Computed properties of Hg5S4Se (Imm2)

Hg5S4Se was built from Cd5S4Se (Imm2; itself made from CdS by substitution) by replacing Cd by Hg.

The geometry is from r2SCAN (VASP, 450 eV cutoff) under symmetry constraints. Values from PBEsol (VASP) and the machine-learned potential SevenNet-0+D3(BJ) follow a separate relaxation.

Computing times, on virtual CPUs of a shared Intel Xeon server
Method | k-points | One run
r2SCAN (VASP) | 7×7×7 | 4.3 min on 8 CPUs
PBEsol (VASP) | 7×7×7 | 3.8 min on 2 CPUs
TPSS (VASP) | 7×7×7 | 12 min on 4 CPUs
SevenNet-0+D3(BJ) | n/a | under 1 s on 1 CPU
One run is the wall time to compute the 10-atom cell from scratch, at fixed geometry with those k-points, plus any analysis of its bands, orbitals and charges, which differs between methods.

The formation energy's elemental references include the S8 molecule.

Formation energy (eV/atom): r2SCAN gives −0.202, PBEsol gives −0.178, SevenNet-0+D3(BJ) gives −0.199
Volume per atom (Å³): r2SCAN gives 26.83, PBEsol gives 26.18, SevenNet-0+D3(BJ) gives 26.69

It has no band gap in r2SCAN. In GPAW, PBEsol gives a formation energy of −0.224 eV/atom (while in VASP it gives −0.178 eV/atom).

At 0 K, SevenNet-0+D3(BJ) finds a vibration that is very soft or unstable.

The crystal is orthorhombic, Imm2 (No. 44), with a = 4.233 Å, b = 21.174 Å, c = 5.988 Å. Its sites are S 4d (0, 0.2025, 0.249), 4d (0, 0.3980, 0.252); Se 2a (0, 0, 0.249); Hg 4d (0, 0.3015, 0.992), 4d (0, 0.1043, 0.998), 2b (0, 1/2, 0.020).